VMnIrNi (Pmmm)

This crystal was built from VMnIrRh (Pmmm) by replacing Rh by Ni.

Structure relaxed by PBEsol in the program VASP. Relaxed separately: LDA (our DFT code).

Computing times, on virtual CPUs of a shared AMD EPYC server
Method | k-points | One run
PBEsol (VASP) | 11×10×10 | not given
LDA (our DFT code) | 11×10×10 | 37 s on 1 CPU
r2SCAN+rVV10 (our DFT code) | 11×10×10 | 64 s on 1 CPU
RPA@PBEsol (VASP) | n/a | not given
PBEsol+DMFT (w2dynamics) | 14×14×14 | not given
One run is the wall time to compute the 4-atom cell from scratch, at fixed geometry with those k-points, plus any analysis of its bands, orbitals and charges, which differs between methods. The RPA's time for a cell covers about twenty starts of its program, on the primitive cell and several k-meshes, which count as one run. DMFT's k-points and times are for primitive cells, which can have fewer atoms, and one run covers its bands and all the iterations of its loop.

The formation energy's elemental references include antiferromagnetic fcc Mn. The anisotropy is the energy with the spins across an axis, as a mean over such directions, less that with them along it. Here that axis is the orthorhombic axis of 3.66 Å. It is the spin-orbit part alone, with no dipolar or shape energy, for a perfectly ordered crystal at 0 K, from the magnetic force theorem on a finer k-mesh than the one listed (in the first method, 18×18×18). In tests on 17 metals, PBEsol gave the measured sign for 16, but came within a factor of two for only 10. Bulk VMnIrNi was computed with parallel spins. At its relaxed geometry under PBEsol, the lower of two antiparallel starts ends about 35 meV per magnetic atom higher, and no other order was tried.

data_VMnIrNi
_symmetry_space_group_name_H-M 'Pmmm'
_symmetry_Int_Tables_number 47
_cell_length_a 3.581
_cell_length_b 3.656
_cell_length_c 3.674
_cell_angle_alpha 90
_cell_angle_beta 90
_cell_angle_gamma 90
loop_
_atom_site_label
_atom_site_fract_x
_atom_site_fract_y
_atom_site_fract_z
V1 0 0 0
Mn1 0.5 0.5 0
Ni1 0 0.5 0.5
Ir1 0.5 0 0.5

Property | Method and value
Formation energy (eV/atom) | LDA gives −0.313
Spin moment per atom (μB) | LDA gives 0.23
Volume per atom (Å³) | LDA gives 11.61
Magnetocrystalline anisotropy (positive for an easy axis), in meV/atom | LDA gives −0.042

The hybrid HSE06 in our DFT code has no result, as its electronic state failed the program's own checks. The hybrid HSE12s in our DFT code has no result, as its electronic state failed the program's own checks. Dynamical mean-field theory (PBEsol+DMFT in w2dynamics; U = 6 eV and J = 0.76 eV on Mn d; U = 8.5 eV and J = 0.93 eV on Ni d; U = 4.9 eV and J = 0.64 eV on V d) describes the paramagnet at 600 K. Such results depend on U and J. The paramagnet is a metal whose quasiparticles are damped, so its mass enhancement is rough. It has a mass enhancement of 2.5 and unscreened d moments of up to 1.4 μB.

At 0 K, PBEsol in our DFT code finds no imaginary vibration at the zone centre. The RPA's numerical error is about 5 meV per atom in a crystal with a clear gap and 15 in one without (40 in a magnetic metal), or at times three times that, so it doesn't resolve smaller differences. Its formation energies count from magnetic elements whose own energies can be 0.1 to 0.2 eV per atom off. In RPA@PBEsol (VASP), at the PBEsol geometry and so with some strain energy, this crystal's formation energy from the elements is −0.314 eV/atom.